Orthorhombic V4CuNi3 from first principles

V4CuNi3 was built from VNi (Pmma) by replacing 25% of the Ni by Cu in an ordered pattern.

Method
r2SCAN: meta-GGA DFT (VASP), gave the structure
SevenNet-l3i5: machine-learned potential, relaxed for itself
N12: plane-wave DFT (VASP), at the r2SCAN geometry

Computing times, on virtual CPUs of a shared Intel Xeon server
Method | k-points | One run
r2SCAN (VASP) | 9×9×9 | 3.8 min on 12 CPUs
N12 (VASP) | 9×9×9 | 3.4 min on 2 CPUs
SevenNet-l3i5 | n/a | under 1 s on 1 CPU
One run is the wall time to compute the 8-atom cell from scratch, at fixed geometry with those k-points, plus any analysis of its bands, orbitals and charges, which differs between methods.

The properties listed below are for a state with no moment on Ni. N12 is a nonseparable gradient functional of the Minnesota family, fitted to molecules and solids. The density of states is a broadened average over interpolated bands, and can be 20% or more from the value at the Fermi level itself.

Properties
Property | Method and value
Formation energy (eV/atom) | r2SCAN gives −0.070, SevenNet-l3i5 gives −0.077
Volume per atom (Å³) | r2SCAN gives 11.81, SevenNet-l3i5 gives 11.87
Density of states within 0.4 eV of E_F (states/eV per atom) | r2SCAN gives 1.06, N12 gives 1.19

It has no band gap in r2SCAN, and the states at the Fermi level are mainly V d and Ni d.

Stability
At 0 K, SevenNet-l3i5 finds it unstable against strain. Its r2SCAN energy of mixing from VNi and VCu in the Pmma structure is +25 meV/atom.

Structure
data_V4CuNi3
_symmetry_space_group_name_H-M 'Fmm2'
_symmetry_Int_Tables_number 42
_cell_length_a 4.949
_cell_length_b 8.351
_cell_length_c 9.141
_cell_angle_alpha 90
_cell_angle_beta 90
_cell_angle_gamma 90
loop_
_atom_site_label
_atom_site_fract_x
_atom_site_fract_y
_atom_site_fract_z
V1 0.2521 0 0.2122
V2 0.25 0.25 0.0375
Cu1 0 0 0.4544
Ni1 0 0 0.957
Ni2 0 0.2502 0.2947